Relaxed structures: BaIrNiZn

In BaIrNiZn, one Zn atom in 8 was replaced by Mg, Ga or Au. All runs used one cell of 32 atoms, in which the atoms and the lattice relaxed.

BaIrNiZn (R3m), relaxed in HSE06:
{"group": "R3m", "cell": {"a": 4.301, "c": 16.4}, "sites": [["Ba", "3a", 0, 0, 0.0005], ["Ir", "3a", 0, 0, 0.5067], ["Ni", "3a", 0, 0, 0.1848], ["Zn", "3a", 0, 0, 0.814]]}

BaIrNiZn (R3m), relaxed in HISS:
{"group": "R3m", "cell": {"a": 4.295, "c": 16.314}, "sites": [["Ba", "3a", 0, 0, 0.0009], ["Ir", "3a", 0, 0, 0.5061], ["Ni", "3a", 0, 0, 0.1839], ["Zn", "3a", 0, 0, 0.815]]}

Mg substituting for Zn in BaIrNiZn (R3m), 1 in 8, relaxed in r2SCAN:
{"group": "R3m", "cell": {"a": 8.573, "c": 33.148}, "sites": [["Ba", "3a", 0, 0, 0.5009], ["Ba", "3a", 0, 0, 0.9992], ["Ba", "9b", 0.0004, 0.5002, 0.0008], ["Ba", "9b", 0.1722, 0.3444, 0.8323], ["Ir", "3a", 0, 0, 0.2517], ["Ir", "3a", 0, 0, 0.7531], ["Ir", "9b", 0.0002, 0.5001, 0.7531], ["Ir", "9b", 0.0012, 0.5006, 0.2547], ["Mg", "3a", 0, 0, 0.9025], ["Ni", "3a", 0, 0, 0.092], ["Ni", "3a", 0, 0, 0.5933], ["Ni", "9b", 0.1668, 0.3335, 0.4263], ["Ni", "9b", 0.1679, 0.3358, 0.9268], ["Zn", "3a", 0, 0, 0.4078], ["Zn", "9b", 0.0004, 0.5002, 0.4066], ["Zn", "9b", 0.1669, 0.3338, 0.2407]]}

Mg substituting for Zn in BaIrNiZn (R3m), 1 in 8, relaxed in PBEsol:
{"group": "R3m", "cell": {"a": 8.518, "c": 32.593}, "sites": [["Ba", "3a", 0, 0, 0.0016], ["Ba", "3a", 0, 0, 0.4992], ["Ba", "9b", 0.0131, 0.5066, 0.5014], ["Ba", "9b", 0.1671, 0.3341, 0.3327], ["Ir", "3a", 0, 0, 0.2457], ["Ir", "3a", 0, 0, 0.7479], ["Ir", "9b", 0.1668, 0.3336, 0.5797], ["Ir", "9b", 0.167, 0.3339, 0.0775], ["Mg", "3a", 0, 0, 0.1], ["Ni", "3a", 0, 0, 0.406], ["Ni", "3a", 0, 0, 0.9077], ["Ni", "9b", 0.0002, 0.5001, 0.9064], ["Ni", "9b", 0.0017, 0.5008, 0.4061], ["Zn", "3a", 0, 0, 0.593], ["Zn", "9b", 0.0009, 0.5005, 0.0934], ["Zn", "9b", 0.167, 0.334, 0.9278]]}

Mg substituting for Zn in BaIrNiZn (R3m), 1 in 8, relaxed in HSE06:
{"group": "R3m", "cell": {"a": 8.61, "c": 32.923}, "sites": [["Ba", "3a", 0, 0, 0.0012], ["Ba", "3a", 0, 0, 0.4995], ["Ba", "9b", 0.0002, 0.5001, 0.9994], ["Ba", "9b", 0.0109, 0.5054, 0.5013], ["Ir", "3a", 0, 0, 0.2464], ["Ir", "3a", 0, 0, 0.7482], ["Ir", "9b", 0.1667, 0.3335, 0.5795], ["Ir", "9b", 0.1669, 0.3338, 0.0777], ["Mg", "3a", 0, 0, 0.0978], ["Ni", "3a", 0, 0, 0.4071], ["Ni", "3a", 0, 0, 0.9084], ["Ni", "9b", 0.0001, 0.5001, 0.9073], ["Ni", "9b", 0.0018, 0.5009, 0.4069], ["Zn", "3a", 0, 0, 0.5924], ["Zn", "9b", 0.0009, 0.5004, 0.0927], ["Zn", "9b", 0.1669, 0.3337, 0.9269]]}

Mg substituting for Zn in BaIrNiZn (R3m), 1 in 8, relaxed in HISS:
{"group": "R3m", "cell": {"a": 8.601, "c": 32.74}, "sites": [["Ba", "3a", 0, 0, 0.5008], ["Ba", "3a", 0, 0, 0.9991], ["Ba", "9b", 0.1668, 0.3337, 0.3342], ["Ba", "9b", 0.1722, 0.3443, 0.8323], ["Ir", "3a", 0, 0, 0.2509], ["Ir", "3a", 0, 0, 0.7529], ["Ir", "9b", 0.0001, 0.5, 0.7536], ["Ir", "9b", 0.0009, 0.5005, 0.2554], ["Mg", "3a", 0, 0, 0.9027], ["Ni", "3a", 0, 0, 0.0913], ["Ni", "3a", 0, 0, 0.5923], ["Ni", "9b", 0.1668, 0.3335, 0.4256], ["Ni", "9b", 0.1674, 0.3348, 0.926], ["Zn", "3a", 0, 0, 0.4082], ["Zn", "9b", 0.0002, 0.5001, 0.407], ["Zn", "9b", 0.1669, 0.3338, 0.2412]]}

Ga substituting for Zn in BaIrNiZn (R3m), 1 in 8, relaxed in r2SCAN:
{"group": "R3m", "cell": {"a": 8.557, "c": 33.165}, "sites": [["Ba", "3a", 0, 0, 0.0021], ["Ba", "3a", 0, 0, 0.4999], ["Ba", "9b", 0, 0.5, 0.0007], ["Ba", "9b", 0.167, 0.3341, 0.8335], ["Ga", "3a", 0, 0, 0.9068], ["Ir", "3a", 0, 0, 0.2531], ["Ir", "3a", 0, 0, 0.7524], ["Ir", "9b", 0, 0.5, 0.7526], ["Ir", "9b", 0.1675, 0.335, 0.5853], ["Ni", "3a", 0, 0, 0.0931], ["Ni", "3a", 0, 0, 0.5925], ["Ni", "9b", 0, 0.5, 0.0926], ["Ni", "9b", 0.1681, 0.3361, 0.9266], ["Zn", "3a", 0, 0, 0.4069], ["Zn", "9b", 0.0002, 0.5001, 0.4071], ["Zn", "9b", 0.1669, 0.3338, 0.2405]]}

Ga substituting for Zn in BaIrNiZn (R3m), 1 in 8, relaxed in PBEsol:
{"group": "R3m", "cell": {"a": 8.508, "c": 32.573}, "sites": [["Ba", "3a", 0, 0, 0.5002], ["Ba", "3a", 0, 0, 0.9982], ["Ba", "9b", 0.0008, 0.5004, 0.4999], ["Ba", "9b", 0.1667, 0.3334, 0.3328], ["Ga", "3a", 0, 0, 0.0941], ["Ir", "3a", 0, 0, 0.2469], ["Ir", "3a", 0, 0, 0.7463], ["Ir", "9b", 0.0015, 0.5008, 0.7475], ["Ir", "9b", 0.1667, 0.3334, 0.5802], ["Ni", "3a", 0, 0, 0.407], ["Ni", "3a", 0, 0, 0.9066], ["Ni", "9b", 0.0026, 0.5013, 0.4062], ["Ni", "9b", 0.1667, 0.3334, 0.2402], ["Zn", "3a", 0, 0, 0.5939], ["Zn", "9b", 0.0003, 0.5001, 0.0937], ["Zn", "9b", 0.1668, 0.3336, 0.9271]]}

Ga substituting for Zn in BaIrNiZn (R3m), 1 in 8, relaxed in HSE06:
{"group": "R3m", "cell": {"a": 8.603, "c": 32.904}, "sites": [["Ba", "3a", 0, 0, 0.0028], ["Ba", "3a", 0, 0, 0.4995], ["Ba", "9b", 0.0002, 0.5001, 0.0006], ["Ba", "9b", 0.0007, 0.5003, 0.5002], ["Ga", "3a", 0, 0, 0.908], ["Ir", "3a", 0, 0, 0.2542], ["Ir", "3a", 0, 0, 0.7533], ["Ir", "9b", 0.0001, 0.5, 0.7528], ["Ir", "9b", 0.1677, 0.3354, 0.5852], ["Ni", "3a", 0, 0, 0.0929], ["Ni", "3a", 0, 0, 0.5917], ["Ni", "9b", 0.0002, 0.5001, 0.0922], ["Ni", "9b", 0.1685, 0.337, 0.9262], ["Zn", "3a", 0, 0, 0.4067], ["Zn", "9b", 0.0006, 0.5003, 0.4073], ["Zn", "9b", 0.1667, 0.3335, 0.2404]]}

Ga substituting for Zn in BaIrNiZn (R3m), 1 in 8, relaxed in HISS:
{"group": "R3m", "cell": {"a": 8.591, "c": 32.741}, "sites": [["Ba", "3a", 0, 0, 0.5003], ["Ba", "3a", 0, 0, 0.9967], ["Ba", "9b", 0.1667, 0.3334, 0.3325], ["Ba", "9b", 0.1671, 0.3342, 0.8329], ["Ga", "3a", 0, 0, 0.0913], ["Ir", "3a", 0, 0, 0.2469], ["Ir", "3a", 0, 0, 0.746], ["Ir", "9b", 0.0024, 0.5012, 0.7485], ["Ir", "9b", 0.1667, 0.3334, 0.5809], ["Ni", "3a", 0, 0, 0.4089], ["Ni", "3a", 0, 0, 0.9073], ["Ni", "9b", 0.0041, 0.502, 0.4076], ["Ni", "9b", 0.1667, 0.3334, 0.2416], ["Zn", "3a", 0, 0, 0.5929], ["Zn", "9b", 0.0004, 0.5002, 0.0924], ["Zn", "9b", 0.1669, 0.3338, 0.9255]]}

Au substituting for Zn in BaIrNiZn (R3m), 1 in 8, relaxed in r2SCAN:
{"group": "R3m", "cell": {"a": 8.592, "c": 33.004}, "sites": [["Au", "3a", 0, 0, 0.0973], ["Ba", "3a", 0, 0, 0.0012], ["Ba", "3a", 0, 0, 0.4981], ["Ba", "9b", 0.0001, 0.5, 0.9993], ["Ba", "9b", 0.167, 0.334, 0.8331], ["Ir", "3a", 0, 0, 0.2482], ["Ir", "3a", 0, 0, 0.7482], ["Ir", "9b", 0.0002, 0.5001, 0.2471], ["Ir", "9b", 0.1717, 0.3435, 0.0793], ["Ni", "3a", 0, 0, 0.4049], ["Ni", "3a", 0, 0, 0.9083], ["Ni", "9b", 0.0016, 0.5008, 0.4076], ["Ni", "9b", 0.1667, 0.3334, 0.2407], ["Zn", "3a", 0, 0, 0.5919], ["Zn", "9b", 0.0006, 0.5003, 0.593], ["Zn", "9b", 0.1681, 0.3362, 0.426]]}

Au substituting for Zn in BaIrNiZn (R3m), 1 in 8, relaxed in PBEsol:
{"group": "R3m", "cell": {"a": 8.541, "c": 32.459}, "sites": [["Au", "3a", 0, 0, 0.0977], ["Ba", "3a", 0, 0, 0.0011], ["Ba", "3a", 0, 0, 0.4985], ["Ba", "9b", 0.1667, 0.3334, 0.3328], ["Ba", "9b", 0.167, 0.334, 0.8333], ["Ir", "3a", 0, 0, 0.2479], ["Ir", "3a", 0, 0, 0.7477], ["Ir", "9b", 0.0002, 0.5001, 0.2465], ["Ir", "9b", 0.1714, 0.3428, 0.0788], ["Ni", "3a", 0, 0, 0.4046], ["Ni", "3a", 0, 0, 0.9076], ["Ni", "9b", 0, 0.5, 0.9069], ["Ni", "9b", 0.0014, 0.5007, 0.4071], ["Zn", "3a", 0, 0, 0.5928], ["Zn", "9b", 0.0006, 0.5003, 0.5938], ["Zn", "9b", 0.1679, 0.3358, 0.4269]]}

Au substituting for Zn in BaIrNiZn (R3m), 1 in 8, relaxed in r2SCAN+rVV10:
{"group": "R3m", "cell": {"a": 8.556, "c": 32.74}, "sites": [["Au", "3a", 0, 0, 0.9023], ["Ba", "3a", 0, 0, 0.5017], ["Ba", "3a", 0, 0, 0.9988], ["Ba", "9b", 0.0003, 0.5002, 0.0006], ["Ba", "9b", 0.0006, 0.5003, 0.5001], ["Ir", "3a", 0, 0, 0.2521], ["Ir", "3a", 0, 0, 0.752], ["Ir", "9b", 0.0099, 0.505, 0.2542], ["Ir", "9b", 0.1667, 0.3335, 0.0864], ["Ni", "3a", 0, 0, 0.092], ["Ni", "3a", 0, 0, 0.5954], ["Ni", "9b", 0.1667, 0.3334, 0.4264], ["Ni", "9b", 0.1674, 0.3348, 0.9261], ["Zn", "3a", 0, 0, 0.4077], ["Zn", "9b", 0.0027, 0.5014, 0.9069], ["Zn", "9b", 0.1669, 0.3339, 0.7399]]}

Au substituting for Zn in BaIrNiZn (R3m), 1 in 8, relaxed in HSE06:
{"group": "R3m", "cell": {"a": 8.633, "c": 32.75}, "sites": [["Au", "3a", 0, 0, 0.0964], ["Ba", "3a", 0, 0, 0.001], ["Ba", "3a", 0, 0, 0.4985], ["Ba", "9b", 0.0003, 0.5002, 0.9995], ["Ba", "9b", 0.1673, 0.3346, 0.833], ["Ir", "3a", 0, 0, 0.2478], ["Ir", "3a", 0, 0, 0.7479], ["Ir", "9b", 0.0002, 0.5001, 0.2466], ["Ir", "9b", 0.1718, 0.3435, 0.0792], ["Ni", "3a", 0, 0, 0.4056], ["Ni", "3a", 0, 0, 0.9084], ["Ni", "9b", 0.0002, 0.5001, 0.4078], ["Ni", "9b", 0.1667, 0.3334, 0.241], ["Zn", "3a", 0, 0, 0.5922], ["Zn", "9b", 0.0006, 0.5003, 0.5929], ["Zn", "9b", 0.1685, 0.337, 0.4261]]}

Au substituting for Zn in BaIrNiZn (R3m), 1 in 8, relaxed in HISS:
{"group": "R3m", "cell": {"a": 8.624, "c": 32.573}, "sites": [["Au", "3a", 0, 0, 0.0956], ["Ba", "3a", 0, 0, 0.0005], ["Ba", "3a", 0, 0, 0.4983], ["Ba", "9b", 0.0001, 0.5, 0.9992], ["Ba", "9b", 0.1674, 0.3347, 0.8327], ["Ir", "3a", 0, 0, 0.248], ["Ir", "3a", 0, 0, 0.748], ["Ir", "9b", 0.0001, 0.5001, 0.247], ["Ir", "9b", 0.172, 0.3439, 0.0797], ["Ni", "3a", 0, 0, 0.4061], ["Ni", "3a", 0, 0, 0.9088], ["Ni", "9b", 0.0003, 0.5001, 0.4082], ["Ni", "9b", 0.1667, 0.3334, 0.2415], ["Zn", "3a", 0, 0, 0.5916], ["Zn", "9b", 0.0004, 0.5002, 0.5924], ["Zn", "9b", 0.1686, 0.3373, 0.4257]]}
